Computed properties of Ti2Co3IrPt2 (C2/m)

Ti2Co3IrPt2 was derived from TiCo3 (Pm-3m) by making a 1 + 1 superlattice of Co and Ir (111) planes, then replacing 66.7% of the Ir by Pt in an ordered pattern.

Structure relaxed by r2SCAN in our DFT code. Relaxed separately: PBEsol (our DFT code) and the machine-learned potential MACE-MPA-0.

Computing times, on virtual CPUs of a shared AMD EPYC server
Method | k-points | One run
r2SCAN (our DFT code) | 9×9×9 | 2.1 min on 4 CPUs
PBEsol (our DFT code) | 9×9×9 | 2.1 min on 2 CPUs
r2SCAN+SOC (VASP) | 9×9×9 | not given
r2SCAN (our DFT code, second run) | 9×9×9 | 2.2 min on 2 CPUs
MACE-MPA-0 | n/a | under 1 s on 1 CPU
PBEsol+DMFT (w2dynamics) | 8×8×8 | not given
One run is the wall time to compute the 8-atom cell from scratch, at fixed geometry with those k-points, plus any analysis of its bands, orbitals and charges, which differs between methods. DMFT's k-points and times are for primitive cells, which can have fewer atoms, and one run covers its bands and all the iterations of its loop.

r2SCAN tends to overstate a metal's moments. The density of states is a broadened average over interpolated bands, and can be 20% or more from the value at the Fermi level itself. Bulk Ti2Co3IrPt2 was computed with parallel spins. At its relaxed geometry under PBEsol, one antiparallel start ends within 15 meV per magnetic atom, so the true order is left open. That test may not hold for r2SCAN, which finds much larger moments.

The crystal is monoclinic (C2/m). Its primitive cell in POSCAR format:
Ti2Co3IrPt2
1.0
5.3595 0 0
-2.6798 4.6565 0.0046
0 3.1087 4.3292
Ti Pt Co Ir
2 2 3 1
Direct
0 0 0
0.5 0 0.5
0.5 0.5 0
0 0.5 0
0 0.5 0.5
0 0 0.5
0.5 0.5 0.5
0.5 0 0

Property | Method and value
Formation energy (eV/atom) | PBEsol gives −0.547, MACE-MPA-0 gives −0.535
Spin moment per atom (μB) | PBEsol gives 0.28
Volume per atom (Å³) | PBEsol gives 13.02, MACE-MPA-0 gives 13.62
Bulk modulus (GPa) | PBEsol gives 183, MACE-MPA-0 gives 241
Density of states within 0.4 eV of E_F (states/eV per atom) | PBEsol gives 0.93

The hybrid HSE06 in our DFT code has no result, as its electronic state failed the program's own checks. Dynamical mean-field theory (PBEsol+DMFT in w2dynamics; U = 7.3 eV and J = 0.88 eV on Co d; U = 3.7 eV and J = 0.57 eV on Ti d) describes the paramagnet at 600 K. Such results depend on U and J. The paramagnet is a Fermi liquid. It has a mass enhancement of 1.7 and no large unscreened d moment.

At 0 K, PBEsol finds no imaginary vibration at the zone centre. Its r2SCAN energy of mixing from Ti2Co3Ir3 and Ti2Co3Pt3 in the R-3m structure is −29 meV/atom.